Relaxed structures: Ba3Y4O9

The amount of Ta in Ba3Y4O9 was varied, by putting it in place of one Y atom (site 4 of 4) in cells of 48 and 16 atoms. In each cell the atoms and the lattice relaxed.

Ta substituting for Y (site 4 of 4) in Ba3Y4O9 (R3), 8.33% Ta, spin-polarized, relaxed in PBEsol:
48
Lattice="3.0175 1.7229 8.41 -9.0144 -5.2104 -0.0051 0.0032 -10.4262 0.0174" pbc="T T T"
Ba -2.984 -5.183 0.018
Y -6.064 -13.873 0.846
Y -2.944 -8.73 0.828
Y 0.001 -3.479 0.845
Ba -6.009 -6.94 1.844
O -4.264 -10.003 2.047
O -6.527 -12.175 2.13
O -7.303 -9.177 2.121
O -3.353 -7.016 2.146
O -7.484 -4.645 2.226
O -1.37 -4.566 2.165
O -4.455 -4.017 2.21
O -1.234 -9.41 2.251
O -0.213 -1.61 2.259
Ba -0.058 -6.941 2.442
Ba -2.982 -1.784 2.457
Y -5.989 -10.422 3.38
Y -3.069 -5.23 3.427
Ta 0.03 -0.006 3.42
Ba -3.029 -8.74 4.241
Ba 0.036 -3.462 4.248
Ba -6.046 -13.875 4.282
O -1.436 -11.105 4.676
O 0.154 -8.819 4.66
O 1.3 -0.863 4.736
O -4.548 -11.478 4.767
O -1.678 -6.298 4.844
O -5.796 -8.76 4.888
O 1.503 -6 4.868
O -2.699 -3.534 4.884
O -4.624 -5.698 4.988
Y -0.022 -6.974 6.106
Y -6.028 -6.946 6.086
Y -2.945 -1.75 6.095
Y -6.011 -10.421 6.567
Y -0.024 -10.435 6.586
Y -2.956 -5.235 6.57
O 0.527 -8.585 7.612
O -4.636 -11.758 7.653
O 1.518 -1.009 7.737
O -1.715 -11.113 7.78
O -5.724 -8.591 7.765
O -1.567 -6.434 7.821
O -4.642 -5.851 7.837
O 1.257 -5.8 7.752
O -2.724 -3.476 7.857
Ba -3.014 -8.702 8.41
Ba -5.976 -3.566 8.362

Ta substituting for Y (site 4 of 4) in Ba3Y4O9 (R3), 25% Ta, relaxed in PBEsol:
16
Lattice="2.9657 5.1368 0 -5.9315 0 0 0 -3.4246 8.3772" pbc="T T T"
Y -2.966 1.712 0.848
O -4.477 0.724 2.22
O -1.354 0.898 2.22
O -3.066 3.516 2.22
Ba 0 3.425 2.367
Ta 0 0 3.417
Ba -2.966 1.712 4.21
O -4.548 -0.841 4.64
O -1.42 -0.777 4.64
O 0.037 1.618 4.64
Y -2.966 -1.712 6.095
Y 0 0 6.527
O -4.438 -0.975 7.753
O -1.591 -0.806 7.753
O 0.098 1.781 7.753
Ba -2.966 1.712 8.35
